Relaxed structures: WPt3

In WPt3, every Pt atom was replaced by Al, Ag or Hg. Each began in the structure of WPt3, and the atoms and the lattice relaxed within its symmetry.

WAl3 (I4/mmm), unstable to distortion according to a learned potential, relaxed in PBE (GPAW):
{"group": "I4/mmm", "cell": {"a": 3.84, "c": 8.282}, "sites": [["Al", "2b", 0, 0, 0.5], ["Al", "4d", 0, 0.5, 0.25], ["W", "2a", 0, 0, 0]]}

WHg3 (I4/mmm), unstable to distortion according to a learned potential, relaxed in PBE (GPAW):
{"group": "I4/mmm", "cell": {"a": 4.142, "c": 9.484}, "sites": [["Hg", "2b", 0, 0, 0.5], ["Hg", "4d", 0, 0.5, 0.25], ["W", "2a", 0, 0, 0]]}

WAg3 (I4/mmm), held on the lattice of WPt3, relaxed in PBE (GPAW):
{"group": "I4/mmm", "cell": {"a": 3.917, "c": 8.072}, "sites": [["Ag", "2b", 0, 0, 0.5], ["Ag", "4d", 0, 0.5, 0.25], ["W", "2a", 0, 0, 0]]}
